Relaxed structures: Nb2AsP

Superlattices of Nb2AsP and Ta2AsP were built with (001) interfaces. Each has n planes of Nb and then n of Ta, and n was varied. Indices refer to the conventional cell of the ordered crystal (Imm2). On the tetragonal axes of the simpler crystal in which P and As aren't told apart, (001) is of the type {001}. Each stands free: its atoms and lattice relaxed, so the two kinds of layer share one in-plane lattice. The two pure crystals are given unstrained, in the same structure.

TaNbAsP (Imm2), 1 + 1 superlattice, relaxed in PBEsol (VASP):
{"group": "Imm2", "cell": {"a": 3.346, "b": 3.404, "c": 11.438}, "sites": [["As", "2b", 0, 0.5, 0.6673], ["Nb", "2b", 0, 0.5, 0.2542], ["P", "2a", 0, 0, 0.9179], ["Ta", "2a", 0, 0, 0.4953]]}

TaNbAsP (Pmm2), 2 + 2 superlattice, relaxed in PBEsol (VASP):
{"group": "Pmm2", "cell": {"a": 3.353, "b": 3.396, "c": 11.452}, "sites": [["As", "1b", 0, 0.5, 0.6672], ["As", "1c", 0.5, 0, 0.1672], ["Nb", "1b", 0, 0.5, 0.2543], ["Nb", "1d", 0.5, 0.5, 0.995], ["P", "1a", 0, 0, 0.9177], ["P", "1d", 0.5, 0.5, 0.4178], ["Ta", "1a", 0, 0, 0.4956], ["Ta", "1c", 0.5, 0, 0.7546]]}

TaNbAsP (Imm2), 3 + 3 superlattice, relaxed in PBEsol (VASP):
{"group": "Imm2", "cell": {"a": 3.348, "b": 3.399, "c": 34.367}, "sites": [["As", "2b", 0, 0.5, 0.2225], ["As", "2b", 0, 0.5, 0.5557], ["As", "2b", 0, 0.5, 0.889], ["Nb", "2a", 0, 0, 0.4983], ["Nb", "2b", 0, 0.5, 0.0848], ["Nb", "2b", 0, 0.5, 0.4179], ["P", "2a", 0, 0, 0.306], ["P", "2a", 0, 0, 0.6393], ["P", "2a", 0, 0, 0.9725], ["Ta", "2a", 0, 0, 0.1653], ["Ta", "2a", 0, 0, 0.8317], ["Ta", "2b", 0, 0.5, 0.7517]]}

TaNbAsP (Pmm2), 4 + 4 superlattice, relaxed in PBEsol (VASP):
{"group": "Pmm2", "cell": {"a": 3.352, "b": 3.395, "c": 22.924}, "sites": [["As", "1b", 0, 0.5, 0.3337], ["As", "1b", 0, 0.5, 0.8335], ["As", "1c", 0.5, 0, 0.0837], ["As", "1c", 0.5, 0, 0.5835], ["Nb", "1a", 0, 0, 0.7473], ["Nb", "1b", 0, 0.5, 0.1274], ["Nb", "1c", 0.5, 0, 0.877], ["Nb", "1d", 0.5, 0.5, 0.9976], ["P", "1a", 0, 0, 0.459], ["P", "1a", 0, 0, 0.9587], ["P", "1d", 0.5, 0.5, 0.209], ["P", "1d", 0.5, 0.5, 0.7087], ["Ta", "1a", 0, 0, 0.2479], ["Ta", "1b", 0, 0.5, 0.6272], ["Ta", "1c", 0.5, 0, 0.3776], ["Ta", "1d", 0.5, 0.5, 0.4977]]}
